Relaxed structures: TiO2

One point defect at a time was put into TiO2: O vacancy; Ti vacancy; He interstitial. The perfect cell has 24 atoms. Its lattice was held, and the atoms relaxed.

A neutral He interstitial in TiO2 (Pbcn), 24-atom cell, relaxed in r2SCAN (VASP):
25
Lattice="-4.5484 0 -4.9074 4.5484 0 -4.9074 4.5484 -5.513 0" pbc="T T T"
He 2.274 -3.386 -8.588
O 5.798 -4.853 -7.768
O 0.986 -2.037 -7.759
O -1.247 -0.637 -6.965
O 3.535 -3.434 -6.935
Ti 2.267 -4.578 -6.155
Ti 6.83 -4.578 -6.114
Ti 0 -1.784 -6.134
Ti 4.548 -1.821 -6.134
O 1.044 -3.403 -5.313
O 5.562 -3.434 -5.334
O -3.309 -0.669 -5.305
O 1.247 -0.637 -5.303
O 3.299 -4.853 -4.5
O 7.915 -4.904 -4.538
O 3.498 -2.122 -4.508
O -0.986 -2.037 -4.51
Ti 0.051 -3.707 -3.689
Ti 4.497 -3.707 -3.673
Ti -2.274 -0.93 -3.681
Ti 2.274 -0.95 -3.681
O 1.05 -2.122 -2.853
O 5.73 -4.904 -2.823
O -1.239 -0.669 -2.056
O 3.504 -3.403 -2.048

A neutral He interstitial in TiO2 (Pbcn), 24-atom cell, relaxed in PBEsol (VASP):
25
Lattice="-4.5397 0 -4.8841 4.5397 0 -4.8841 4.5397 -5.4959 0" pbc="T T T"
He 2.27 -3.379 -8.547
O 5.79 -4.836 -7.732
O 0.982 -2.027 -7.726
O 3.53 -3.427 -6.9
O -1.247 -0.636 -6.931
Ti 2.262 -4.558 -6.127
Ti 6.817 -4.558 -6.083
Ti 0 -1.773 -6.105
Ti 4.54 -1.809 -6.105
O 1.04 -3.392 -5.29
O 5.549 -3.427 -5.31
O -3.302 -0.669 -5.282
O 1.247 -0.636 -5.279
O 7.902 -4.889 -4.517
O 3.29 -4.836 -4.478
O 3.493 -2.115 -4.486
O -0.982 -2.027 -4.485
Ti 0.051 -3.701 -3.672
Ti 4.489 -3.701 -3.654
Ti 2.27 -0.953 -3.663
Ti -2.27 -0.929 -3.663
O 5.717 -4.889 -2.809
O 1.047 -2.115 -2.84
O 3.499 -3.392 -2.036
O -1.238 -0.669 -2.044
